Relaxed structures: Pt2In

Biaxial strain was applied to Pt2In in the (0001) plane. Positive strain is tensile. The atoms and the rest of the lattice relaxed, so that the only stress is the imposed one.

Pt2In (P63/mmc), unstable to distortion according to a learned potential, relaxed in MS0 (VASP):
{"group": "P6_3/mmc", "cell": {"a": 4.513, "c": 5.595}, "sites": [["In", "2d", "1/3", "2/3", 0.75], ["Pt", "2a", 0, 0, 0], ["Pt", "2c", "1/3", "2/3", 0.25]]}

Pt2In (P63/mmc), unstable to distortion according to a learned potential, relaxed in WC (SIESTA):
{"group": "P6_3/mmc", "cell": {"a": 4.555, "c": 5.644}, "sites": [["In", "2d", "1/3", "2/3", 0.75], ["Pt", "2a", 0, 0, 0], ["Pt", "2c", "1/3", "2/3", 0.25]]}

Pt2In (P63/mmc), -2% biaxial strain in the (0001) plane, relaxed in r2SCAN (our DFT code):
{"group": "P6_3/mmc", "cell": {"a": 4.457, "c": 5.751}, "sites": [["In", "2d", "1/3", "2/3", 0.75], ["Pt", "2a", 0, 0, 0], ["Pt", "2c", "1/3", "2/3", 0.25]]}

Pt2In (P63/mmc), -2% biaxial strain in the (0001) plane, relaxed in PBEsol (our DFT code):
{"group": "P6_3/mmc", "cell": {"a": 4.436, "c": 5.704}, "sites": [["In", "2d", "1/3", "2/3", 0.75], ["Pt", "2a", 0, 0, 0], ["Pt", "2c", "1/3", "2/3", 0.25]]}

Pt2In (P63/mmc), -2% biaxial strain in the (0001) plane, relaxed in MS0 (VASP):
{"group": "P6_3/mmc", "cell": {"a": 4.422, "c": 5.679}, "sites": [["In", "2d", "1/3", "2/3", 0.75], ["Pt", "2a", 0, 0, 0], ["Pt", "2c", "1/3", "2/3", 0.25]]}

Pt2In (P63/mmc), -2% biaxial strain in the (0001) plane, relaxed in HSE06 (our DFT code):
{"group": "P6_3/mmc", "cell": {"a": 4.447, "c": 5.751}, "sites": [["In", "2d", "1/3", "2/3", 0.75], ["Pt", "2a", 0, 0, 0], ["Pt", "2c", "1/3", "2/3", 0.25]]}

Pt2In (P63/mmc), -2% biaxial strain in the (0001) plane, relaxed in WC (SIESTA):
{"group": "P6_3/mmc", "cell": {"a": 4.463, "c": 5.723}, "sites": [["In", "2d", "1/3", "2/3", 0.75], ["Pt", "2a", 0, 0, 0], ["Pt", "2c", "1/3", "2/3", 0.25]]}

Pt2In (P63/mmc), -1% biaxial strain in the (0001) plane, relaxed in r2SCAN (our DFT code):
{"group": "P6_3/mmc", "cell": {"a": 4.502, "c": 5.705}, "sites": [["In", "2d", "1/3", "2/3", 0.75], ["Pt", "2a", 0, 0, 0], ["Pt", "2c", "1/3", "2/3", 0.25]]}

Pt2In (P63/mmc), -1% biaxial strain in the (0001) plane, relaxed in PBEsol (our DFT code):
{"group": "P6_3/mmc", "cell": {"a": 4.482, "c": 5.66}, "sites": [["In", "2d", "1/3", "2/3", 0.75], ["Pt", "2a", 0, 0, 0], ["Pt", "2c", "1/3", "2/3", 0.25]]}

Pt2In (P63/mmc), -1% biaxial strain in the (0001) plane, relaxed in MS0 (VASP):
{"group": "P6_3/mmc", "cell": {"a": 4.467, "c": 5.635}, "sites": [["In", "2d", "1/3", "2/3", 0.75], ["Pt", "2a", 0, 0, 0], ["Pt", "2c", "1/3", "2/3", 0.25]]}

Pt2In (P63/mmc), -1% biaxial strain in the (0001) plane, relaxed in HSE06 (our DFT code):
{"group": "P6_3/mmc", "cell": {"a": 4.492, "c": 5.707}, "sites": [["In", "2d", "1/3", "2/3", 0.75], ["Pt", "2a", 0, 0, 0], ["Pt", "2c", "1/3", "2/3", 0.25]]}

Pt2In (P63/mmc), -1% biaxial strain in the (0001) plane, relaxed in WC (SIESTA):
{"group": "P6_3/mmc", "cell": {"a": 4.509, "c": 5.679}, "sites": [["In", "2d", "1/3", "2/3", 0.75], ["Pt", "2a", 0, 0, 0], ["Pt", "2c", "1/3", "2/3", 0.25]]}

Pt2In (P63/mmc), +1% biaxial strain in the (0001) plane, relaxed in r2SCAN (our DFT code):
{"group": "P6_3/mmc", "cell": {"a": 4.593, "c": 5.628}, "sites": [["In", "2d", "1/3", "2/3", 0.75], ["Pt", "2a", 0, 0, 0], ["Pt", "2c", "1/3", "2/3", 0.25]]}

Pt2In (P63/mmc), +1% biaxial strain in the (0001) plane, relaxed in PBEsol (our DFT code):
{"group": "P6_3/mmc", "cell": {"a": 4.572, "c": 5.586}, "sites": [["In", "2d", "1/3", "2/3", 0.75], ["Pt", "2a", 0, 0, 0], ["Pt", "2c", "1/3", "2/3", 0.25]]}

Pt2In (P63/mmc), +1% biaxial strain in the (0001) plane, relaxed in MS0 (VASP):
{"group": "P6_3/mmc", "cell": {"a": 4.558, "c": 5.56}, "sites": [["In", "2d", "1/3", "2/3", 0.75], ["Pt", "2a", 0, 0, 0], ["Pt", "2c", "1/3", "2/3", 0.25]]}

Pt2In (P63/mmc), +1% biaxial strain in the (0001) plane, relaxed in HSE06 (our DFT code):
{"group": "P6_3/mmc", "cell": {"a": 4.583, "c": 5.632}, "sites": [["In", "2d", "1/3", "2/3", 0.75], ["Pt", "2a", 0, 0, 0], ["Pt", "2c", "1/3", "2/3", 0.25]]}

Pt2In (P63/mmc), +1% biaxial strain in the (0001) plane, relaxed in WC (SIESTA):
{"group": "P6_3/mmc", "cell": {"a": 4.6, "c": 5.612}, "sites": [["In", "2d", "1/3", "2/3", 0.75], ["Pt", "2a", 0, 0, 0], ["Pt", "2c", "1/3", "2/3", 0.25]]}

Pt2In (P63/mmc), +2% biaxial strain in the (0001) plane, relaxed in r2SCAN (our DFT code):
{"group": "P6_3/mmc", "cell": {"a": 4.639, "c": 5.594}, "sites": [["In", "2d", "1/3", "2/3", 0.75], ["Pt", "2a", 0, 0, 0], ["Pt", "2c", "1/3", "2/3", 0.25]]}

Pt2In (P63/mmc), +2% biaxial strain in the (0001) plane, relaxed in PBEsol (our DFT code):
{"group": "P6_3/mmc", "cell": {"a": 4.617, "c": 5.555}, "sites": [["In", "2d", "1/3", "2/3", 0.75], ["Pt", "2a", 0, 0, 0], ["Pt", "2c", "1/3", "2/3", 0.25]]}

Pt2In (P63/mmc), +2% biaxial strain in the (0001) plane, relaxed in MS0 (VASP):
{"group": "P6_3/mmc", "cell": {"a": 4.603, "c": 5.528}, "sites": [["In", "2d", "1/3", "2/3", 0.75], ["Pt", "2a", 0, 0, 0], ["Pt", "2c", "1/3", "2/3", 0.25]]}

Pt2In (P63/mmc), +2% biaxial strain in the (0001) plane, relaxed in HSE06 (our DFT code):
{"group": "P6_3/mmc", "cell": {"a": 4.629, "c": 5.599}, "sites": [["In", "2d", "1/3", "2/3", 0.75], ["Pt", "2a", 0, 0, 0], ["Pt", "2c", "1/3", "2/3", 0.25]]}

Pt2In (P63/mmc), +2% biaxial strain in the (0001) plane, relaxed in WC (SIESTA):
{"group": "P6_3/mmc", "cell": {"a": 4.646, "c": 5.576}, "sites": [["In", "2d", "1/3", "2/3", 0.75], ["Pt", "2a", 0, 0, 0], ["Pt", "2c", "1/3", "2/3", 0.25]]}

Pt2In (P63/mmc), +2% biaxial strain in the (0001) plane, other dimensions held, relaxed in r2SCAN (our DFT code):
{"group": "P6_3/mmc", "cell": {"a": 4.639, "c": 5.664}, "sites": [["In", "2d", "1/3", "2/3", 0.75], ["Pt", "2a", 0, 0, 0], ["Pt", "2c", "1/3", "2/3", 0.25]]}

Pt2In (P63/mmc), +2% biaxial strain in the (0001) plane, other dimensions held, relaxed in PBEsol (our DFT code):
{"group": "P6_3/mmc", "cell": {"a": 4.617, "c": 5.621}, "sites": [["In", "2d", "1/3", "2/3", 0.75], ["Pt", "2a", 0, 0, 0], ["Pt", "2c", "1/3", "2/3", 0.25]]}

Pt2In (P63/mmc), +2% biaxial strain in the (0001) plane, other dimensions held, relaxed in MS0 (VASP):
{"group": "P6_3/mmc", "cell": {"a": 4.603, "c": 5.596}, "sites": [["In", "2d", "1/3", "2/3", 0.75], ["Pt", "2a", 0, 0, 0], ["Pt", "2c", "1/3", "2/3", 0.25]]}

Pt2In (P63/mmc), +2% biaxial strain in the (0001) plane, other dimensions held, relaxed in HSE06 (our DFT code):
{"group": "P6_3/mmc", "cell": {"a": 4.629, "c": 5.667}, "sites": [["In", "2d", "1/3", "2/3", 0.75], ["Pt", "2a", 0, 0, 0], ["Pt", "2c", "1/3", "2/3", 0.25]]}

Pt2In (P63/mmc), +2% biaxial strain in the (0001) plane, other dimensions held, relaxed in WC (SIESTA):
{"group": "P6_3/mmc", "cell": {"a": 4.646, "c": 5.644}, "sites": [["In", "2d", "1/3", "2/3", 0.75], ["Pt", "2a", 0, 0, 0], ["Pt", "2c", "1/3", "2/3", 0.25]]}
